Relaxed structures: ZnTiO3

In ZnTiO3, one Zn atom in 8 was replaced by Be, Na or Rh. All runs used one cell of 40 atoms, in which the atoms and the lattice relaxed.

Be substituting for Zn in ZnTiO3 (R3c), 1 in 8, relaxed in r2SCAN:
{"group": "R3", "cell": {"a": 10.08, "c": 13.806}, "sites": [["Be", "3a", 0, 0, 0.9581], ["O", "9b", 0.0027, 0.8411, 0.9505], ["O", "9b", 0.0036, 0.3151, 0.9519], ["O", "9b", 0.0044, 0.6844, 0.451], ["O", "9b", 0.0054, 0.1913, 0.4517], ["O", "9b", 0.0167, 0.8518, 0.616], ["O", "9b", 0.0174, 0.1641, 0.1246], ["O", "9b", 0.171, 0.0212, 0.7819], ["O", "9b", 0.1763, 0.1512, 0.2857], ["Ti", "3a", 0, 0, 0.2213], ["Ti", "3a", 0, 0, 0.7172], ["Ti", "9b", 0.0102, 0.5041, 0.7227], ["Ti", "9b", 0.1667, 0.3348, 0.5536], ["Zn", "3a", 0, 0, 0.4946], ["Zn", "9b", 0.0013, 0.4997, 0.5036], ["Zn", "9b", 0.0034, 0.5016, 0.002]]}

Be substituting for Zn in ZnTiO3 (R3c), 1 in 8, relaxed in PBEsol:
{"group": "R3", "cell": {"a": 10.059, "c": 13.764}, "sites": [["Be", "3a", 0, 0, 0.9589], ["O", "9b", 0.0025, 0.8406, 0.9509], ["O", "9b", 0.0038, 0.3149, 0.952], ["O", "9b", 0.0045, 0.6848, 0.4514], ["O", "9b", 0.0053, 0.1916, 0.452], ["O", "9b", 0.0168, 0.8521, 0.6163], ["O", "9b", 0.0176, 0.1636, 0.1244], ["O", "9b", 0.171, 0.0215, 0.7822], ["O", "9b", 0.1763, 0.1511, 0.2859], ["Ti", "3a", 0, 0, 0.221], ["Ti", "3a", 0, 0, 0.7169], ["Ti", "9b", 0.01, 0.5041, 0.7221], ["Ti", "9b", 0.1673, 0.3349, 0.5532], ["Zn", "3a", 0, 0, 0.4941], ["Zn", "9b", 0.0012, 0.4995, 0.5033], ["Zn", "9b", 0.0033, 0.5013, 0.0015]]}

Be substituting for Zn in ZnTiO3 (R3c), 1 in 8, relaxed in r2SCAN+D3(BJ)-ATM:
{"group": "R3", "cell": {"a": 10.062, "c": 13.761}, "sites": [["Be", "3a", 0, 0, 0.9588], ["O", "9b", 0.0027, 0.8411, 0.9509], ["O", "9b", 0.0037, 0.3151, 0.9519], ["O", "9b", 0.0047, 0.6845, 0.4511], ["O", "9b", 0.0054, 0.1913, 0.4518], ["O", "9b", 0.0165, 0.8518, 0.616], ["O", "9b", 0.0173, 0.1638, 0.1246], ["O", "9b", 0.1712, 0.0213, 0.782], ["O", "9b", 0.1765, 0.1514, 0.2857], ["Ti", "3a", 0, 0, 0.2211], ["Ti", "3a", 0, 0, 0.717], ["Ti", "9b", 0.0101, 0.5042, 0.7224], ["Ti", "9b", 0.1669, 0.3349, 0.5534], ["Zn", "3a", 0, 0, 0.4945], ["Zn", "9b", 0.0013, 0.4996, 0.5035], ["Zn", "9b", 0.0034, 0.5014, 0.0018]]}

Be substituting for Zn in ZnTiO3 (R3c), 1 in 8, relaxed in HISS:
{"group": "R3", "cell": {"a": 10.028, "c": 13.681}, "sites": [["Be", "3a", 0, 0, 0.9586], ["O", "9b", 0.0026, 0.84, 0.9515], ["O", "9b", 0.0032, 0.3135, 0.9527], ["O", "9b", 0.004, 0.6856, 0.4519], ["O", "9b", 0.005, 0.1923, 0.4524], ["O", "9b", 0.0186, 0.853, 0.617], ["O", "9b", 0.0192, 0.1647, 0.1254], ["O", "9b", 0.1706, 0.0225, 0.7828], ["O", "9b", 0.1761, 0.1497, 0.2864], ["Ti", "3a", 0, 0, 0.2206], ["Ti", "3a", 0, 0, 0.7166], ["Ti", "9b", 0.0106, 0.5044, 0.7218], ["Ti", "9b", 0.1663, 0.3347, 0.5528], ["Zn", "3a", 0, 0, 0.4923], ["Zn", "9b", 0.0012, 0.4996, 0.5015], ["Zn", "9b", 0.0034, 0.5015, 0.0001]]}

Be substituting for Zn in ZnTiO3 (R3c), 1 in 8, relaxed in HSE06:
{"group": "R3", "cell": {"a": 10.073, "c": 13.785}, "sites": [["Be", "3a", 0, 0, 0.957], ["O", "9b", 0.0022, 0.8405, 0.9504], ["O", "9b", 0.0032, 0.3137, 0.9522], ["O", "9b", 0.0037, 0.6854, 0.4511], ["O", "9b", 0.0051, 0.1925, 0.4521], ["O", "9b", 0.0187, 0.8529, 0.6163], ["O", "9b", 0.019, 0.1646, 0.125], ["O", "9b", 0.1705, 0.0224, 0.7821], ["O", "9b", 0.1758, 0.1495, 0.2858], ["Ti", "3a", 0, 0, 0.2214], ["Ti", "3a", 0, 0, 0.7172], ["Ti", "9b", 0.0105, 0.5039, 0.7228], ["Ti", "9b", 0.1662, 0.3349, 0.5535], ["Zn", "3a", 0, 0, 0.4941], ["Zn", "9b", 0.0013, 0.5, 0.503], ["Zn", "9b", 0.0035, 0.502, 0.0014]]}

Na substituting for Zn in ZnTiO3 (R3c), 1 in 8, relaxed in r2SCAN:
{"group": "R3", "cell": {"a": 10.205, "c": 13.754}, "sites": [["Na", "3a", 0, 0, 0.9932], ["O", "9b", 0.0022, 0.3144, 0.9514], ["O", "9b", 0.0054, 0.6891, 0.4486], ["O", "9b", 0.0071, 0.1883, 0.4491], ["O", "9b", 0.0093, 0.8009, 0.9479], ["O", "9b", 0.0125, 0.8547, 0.617], ["O", "9b", 0.0176, 0.1666, 0.1195], ["O", "9b", 0.1678, 0.1476, 0.2839], ["O", "9b", 0.1707, 0.0213, 0.7857], ["Ti", "3a", 0, 0, 0.219], ["Ti", "3a", 0, 0, 0.7218], ["Ti", "9b", 0.0028, 0.5004, 0.7204], ["Ti", "9b", 0.0029, 0.5045, 0.2207], ["Zn", "3a", 0, 0, 0.4988], ["Zn", "9b", 0.0023, 0.5013, 0.0013], ["Zn", "9b", 0.1665, 0.8327, 0.8358]]}

Na substituting for Zn in ZnTiO3 (R3c), 1 in 8, relaxed in PBEsol:
{"group": "R3", "cell": {"a": 10.186, "c": 13.715}, "sites": [["Na", "3a", 0, 0, 0.9908], ["O", "9b", 0.0019, 0.314, 0.9519], ["O", "9b", 0.0054, 0.6894, 0.4488], ["O", "9b", 0.0073, 0.1884, 0.4494], ["O", "9b", 0.0095, 0.7997, 0.9481], ["O", "9b", 0.0124, 0.8549, 0.6176], ["O", "9b", 0.0178, 0.1664, 0.1195], ["O", "9b", 0.1675, 0.147, 0.2843], ["O", "9b", 0.1705, 0.0214, 0.7865], ["Ti", "3a", 0, 0, 0.2183], ["Ti", "3a", 0, 0, 0.7217], ["Ti", "9b", 0.0026, 0.5004, 0.72], ["Ti", "9b", 0.0034, 0.5046, 0.2203], ["Zn", "3a", 0, 0, 0.4985], ["Zn", "9b", 0.0025, 0.5015, 0.001], ["Zn", "9b", 0.1665, 0.8325, 0.8353]]}

Na substituting for Zn in ZnTiO3 (R3c), 1 in 8, relaxed in r2SCAN+D3(BJ)-ATM:
{"group": "R3", "cell": {"a": 10.185, "c": 13.711}, "sites": [["Na", "3a", 0, 0, 0.9929], ["O", "9b", 0.0023, 0.3146, 0.9515], ["O", "9b", 0.0056, 0.6891, 0.4487], ["O", "9b", 0.0073, 0.1883, 0.4492], ["O", "9b", 0.0093, 0.8011, 0.948], ["O", "9b", 0.0122, 0.8547, 0.6171], ["O", "9b", 0.0174, 0.1663, 0.1194], ["O", "9b", 0.168, 0.1476, 0.284], ["O", "9b", 0.1708, 0.0212, 0.7859], ["Ti", "3a", 0, 0, 0.2187], ["Ti", "3a", 0, 0, 0.7217], ["Ti", "9b", 0.0028, 0.5005, 0.7202], ["Ti", "9b", 0.0029, 0.5044, 0.2206], ["Zn", "3a", 0, 0, 0.4987], ["Zn", "9b", 0.0024, 0.5014, 0.0013], ["Zn", "9b", 0.1664, 0.8327, 0.8357]]}

Rh substituting for Zn in ZnTiO3 (R3c), 1 in 8, spin-polarized, relaxed in r2SCAN:
{"group": "R3", "cell": {"a": 10.171, "c": 13.81}, "sites": [["O", "9b", 0.0029, 0.6862, 0.45], ["O", "9b", 0.004, 0.1881, 0.4494], ["O", "9b", 0.0041, 0.8172, 0.9486], ["O", "9b", 0.0069, 0.3173, 0.9488], ["O", "9b", 0.0118, 0.1623, 0.1189], ["O", "9b", 0.0167, 0.8553, 0.6158], ["O", "9b", 0.1709, 0.1513, 0.2852], ["O", "9b", 0.1728, 0.0237, 0.7813], ["Rh", "3a", 0, 0, 0.0207], ["Ti", "3a", 0, 0, 0.2249], ["Ti", "3a", 0, 0, 0.7189], ["Ti", "9b", 0.0005, 0.5006, 0.7191], ["Ti", "9b", 0.0007, 0.4999, 0.219], ["Zn", "3a", 0, 0, 0.4996], ["Zn", "9b", 0.0065, 0.504, 0.5014], ["Zn", "9b", 0.1664, 0.3353, 0.3332]]}

Rh substituting for Zn in ZnTiO3 (R3c), 1 in 8, spin-polarized, relaxed in PBEsol:
{"group": "R3", "cell": {"a": 10.134, "c": 13.781}, "sites": [["O", "9b", 0.0026, 0.8199, 0.9498], ["O", "9b", 0.0027, 0.6855, 0.4508], ["O", "9b", 0.0034, 0.1889, 0.4497], ["O", "9b", 0.0077, 0.3167, 0.9486], ["O", "9b", 0.0107, 0.1606, 0.1195], ["O", "9b", 0.0167, 0.8551, 0.6156], ["O", "9b", 0.1715, 0.1518, 0.2862], ["O", "9b", 0.173, 0.0244, 0.7808], ["Rh", "3a", 0, 0, 0.0228], ["Ti", "3a", 0, 0, 0.2253], ["Ti", "3a", 0, 0, 0.7173], ["Ti", "9b", 0.001, 0.5002, 0.2178], ["Ti", "9b", 0.0024, 0.5023, 0.7182], ["Zn", "3a", 0, 0, 0.4977], ["Zn", "9b", 0.0078, 0.5043, 0.5015], ["Zn", "9b", 0.1653, 0.3353, 0.3327]]}

Rh substituting for Zn in ZnTiO3 (R3c), 1 in 8, spin-polarized, relaxed in r2SCAN+D3(BJ)-ATM:
{"group": "R3", "cell": {"a": 10.153, "c": 13.769}, "sites": [["O", "9b", 0.003, 0.6862, 0.4501], ["O", "9b", 0.0041, 0.8175, 0.9488], ["O", "9b", 0.0042, 0.1882, 0.4495], ["O", "9b", 0.007, 0.3174, 0.9489], ["O", "9b", 0.0117, 0.1622, 0.1191], ["O", "9b", 0.0166, 0.8553, 0.6159], ["O", "9b", 0.1711, 0.1515, 0.2853], ["O", "9b", 0.1729, 0.0238, 0.7814], ["Rh", "3a", 0, 0, 0.0208], ["Ti", "3a", 0, 0, 0.2248], ["Ti", "3a", 0, 0, 0.7187], ["Ti", "9b", 0.0005, 0.5006, 0.719], ["Ti", "9b", 0.0007, 0.4999, 0.2188], ["Zn", "3a", 0, 0, 0.4994], ["Zn", "9b", 0.0065, 0.5041, 0.5013], ["Zn", "9b", 0.1664, 0.3353, 0.3331]]}

Rh substituting for Zn in ZnTiO3 (R3c), 1 in 8, spin-polarized, relaxed in HSE06 (doubtful: the run may have ended in a false, metastable or unconverged electronic or spin state):
{"group": "R3", "cell": {"a": 10.167, "c": 13.781}, "sites": [["O", "9b", 0.0024, 0.6874, 0.4502], ["O", "9b", 0.0035, 0.8156, 0.949], ["O", "9b", 0.0035, 0.1892, 0.4496], ["O", "9b", 0.0067, 0.316, 0.949], ["O", "9b", 0.0139, 0.1623, 0.1184], ["O", "9b", 0.0187, 0.8567, 0.6162], ["O", "9b", 0.1703, 0.1496, 0.2852], ["O", "9b", 0.1723, 0.0248, 0.7816], ["Rh", "3a", 0, 0, 0.0204], ["Ti", "3a", 0, 0, 0.2249], ["Ti", "3a", 0, 0, 0.7189], ["Ti", "9b", 0.1665, 0.3336, 0.5526], ["Ti", "9b", 0.1666, 0.833, 0.0526], ["Zn", "3a", 0, 0, 0.4998], ["Zn", "9b", 0.006, 0.5036, 0.5006], ["Zn", "9b", 0.1666, 0.3356, 0.3326]]}
